Orthorhombic Pd3Zn3Si2 from first principles

This crystal was built from Pd3Zn3Sn2 (Pmm2; itself made from Cu3Sn by substitution) by replacing Sn by Si.

PBE: plane-wave DFT (GPAW), gave the structure
PET-OMat-S: machine-learned potential, relaxed for itself

Computing times, on virtual CPUs of a shared server
Method | k-points | One run
PBE (GPAW) | 9×6×7 | 2.1 min on 6 CPUs
revTPSS (VASP) | 9×6×7 | not given
PET-OMat-S | n/a | under 1 s on 1 CPU
One run is the wall time to compute the 8-atom cell from scratch, at fixed geometry with those k-points, plus any analysis of its bands, orbitals and charges, which differs between methods.

A machine-learned potential finds that this structure, once disturbed, distorts and gains at least 17 meV per atom. The density of states is a broadened average over interpolated bands, and can be 20% or more from the value at the Fermi level itself.

{"space_group": "Pmm2 (No. 25)", "abc_angstrom": [4.059, 5.8, 4.992], "angles": [90, 90, 90], "sites": [["Zn", "2g", 0, 0.2409, 0.1714], ["Zn", "1b", 0, 0.5, 0.6467], ["Pd", "1c", 0.5, 0, 0.3608], ["Pd", "2h", 0.5, 0.2497, 0.8416], ["Si", "1d", 0.5, 0.5, 0.2885], ["Si", "1a", 0, 0, 0.6781]]}

Property | Method and value
Formation energy (eV/atom) | PBE gives −0.284, PET-OMat-S gives −0.285
Volume per atom (Å³) | PBE gives 14.69, PET-OMat-S gives 14.76
Density of states at E_F (states/eV per atom) | PBE gives 0.27

It has no band gap in PBE.

At 0 K, PET-OMat-S finds it unstable against strain.